Relaxed structures: AuHgS

In AuHgS, a fraction x of the Au atoms was replaced by Ag. Every composition used one cell of 12 atoms with 4 of these sites, and the atoms and the lattice relaxed.

AuHgS (C2/m), relaxed in PBEsol (VASP) (doubtful: two programs disagree under PBEsol):
{"group": "C2/m", "cell": {"a": 6.301, "b": 6.986, "c": 7.116, "beta": 114.69}, "sites": [["Au", "4e", 0.25, 0.25, 0], ["Hg", "4i", 0.2243, 0.5, 0.6217], ["S", "4i", 0.1548, 0, 0.7692]]}

AgAu3Hg4S4 (P-1), relaxed in PBEsol (VASP):
{"group": "P-1", "cell": {"a": 6.255, "b": 6.917, "c": 7.222, "alpha": 65.13, "beta": 88.3, "gamma": 88.31}, "sites": [["Ag", "1e", 0.5, 0.5, 0], ["Au", "1a", 0, 0, 0], ["Au", "1c", 0, 0.5, 0], ["Au", "1d", 0.5, 0, 0], ["Hg", "2i", 0.1705, 0.4372, 0.6126], ["Hg", "2i", 0.3316, 0.0604, 0.3844], ["S", "2i", 0.0242, 0.8501, 0.7698], ["S", "2i", 0.4748, 0.6521, 0.2362]]}

AgAuHg2S2 (P-1), relaxed in r2SCAN (VASP) (doubtful: two programs disagree under PBEsol):
{"group": "P-1", "cell": {"a": 4.413, "b": 4.612, "c": 7.695, "alpha": 105.55, "beta": 103.61, "gamma": 91.13}, "sites": [["Ag", "1c", 0, 0.5, 0], ["Au", "1d", 0.5, 0, 0], ["Hg", "2i", 0.1264, 0.1269, 0.398], ["S", "2i", 0.4049, 0.3897, 0.2361]]}

AgAuHg2S2 (P-1), relaxed in PBEsol (VASP) (doubtful: two programs disagree under PBEsol):
{"group": "P-1", "cell": {"a": 4.31, "b": 4.439, "c": 7.742, "alpha": 73.74, "beta": 75.33, "gamma": 89.32}, "sites": [["Ag", "1c", 0, 0.5, 0], ["Au", "1d", 0.5, 0, 0], ["Hg", "2i", 0.1227, 0.1247, 0.6037], ["S", "2i", 0.4085, 0.3976, 0.7571]]}

AgAuHg2S2 (P-1), relaxed in mBEEF (VASP) (doubtful: it relaxed to a cell whose proportions differ from the given one's by over 8%):
{"group": "P-1", "cell": {"a": 4.74, "b": 4.993, "c": 7.366, "alpha": 102.97, "beta": 101.66, "gamma": 91.7}, "sites": [["Ag", "1c", 0, 0.5, 0], ["Au", "1d", 0.5, 0, 0], ["Hg", "2i", 0.1202, 0.1189, 0.3919], ["S", "2i", 0.3777, 0.3578, 0.2163]]}

AgAuHg2S2 (P-1), relaxed in LDA (SIESTA) (doubtful: it relaxed to a cell whose proportions differ from the given one's by over 8%):
{"group": "P-1", "cell": {"a": 4.115, "b": 4.226, "c": 7.629, "alpha": 76.28, "beta": 75.07, "gamma": 89.01}, "sites": [["Ag", "1c", 0, 0.5, 0], ["Au", "1d", 0.5, 0, 0], ["Hg", "2i", 0.2868, 0.282, 0.6262], ["S", "2i", 0.1642, 0.16, 0.2581]]}

Ag3AuHg4S4 (P-1), relaxed in PBEsol (VASP) (doubtful: it relaxed to a cell whose proportions differ from the given one's by over 8%):
{"group": "P-1", "cell": {"a": 6.083, "b": 6.192, "c": 7.88, "alpha": 86.47, "beta": 67.81, "gamma": 88.7}, "sites": [["Ag", "1a", 0, 0, 0], ["Ag", "1d", 0.5, 0, 0], ["Ag", "1e", 0.5, 0.5, 0], ["Au", "1c", 0, 0.5, 0], ["Hg", "2i", 0.0515, 0.1788, 0.3968], ["Hg", "2i", 0.4489, 0.3184, 0.5995], ["S", "2i", 0.1248, 0.5383, 0.2391], ["S", "2i", 0.3721, 0.9607, 0.7569]]}

AgHgS (C2/m), relaxed in r2SCAN (VASP) (doubtful: two programs disagree under PBEsol):
{"group": "C2/m", "cell": {"a": 6.228, "b": 6.306, "c": 7.777, "beta": 107.79}, "sites": [["Ag", "4e", 0.25, 0.25, 0], ["Hg", "4i", 0.1356, 0, 0.4009], ["S", "4i", 0.09, 0.5, 0.7658]]}

AgHgS (C2/m), relaxed in PBEsol (VASP) (doubtful: it relaxed to a cell whose proportions differ from the given one's by over 8%):
{"group": "C2/m", "cell": {"a": 6.144, "b": 6.037, "c": 7.758, "beta": 107.9}, "sites": [["Ag", "4e", 0.25, 0.25, 0], ["Hg", "4i", 0.1359, 0, 0.4001], ["S", "4i", 0.0816, 0.5, 0.7622]]}

AgHgS (C2/m), relaxed in mBEEF (VASP) (doubtful: it relaxed to a cell whose proportions differ from the given one's by over 8%):
{"group": "C2/m", "cell": {"a": 6.762, "b": 6.767, "c": 7.571, "beta": 104.17}, "sites": [["Ag", "4e", 0.25, 0.25, 0], ["Hg", "4i", 0.1257, 0, 0.3952], ["S", "4i", 0.1249, 0.5, 0.7821]]}
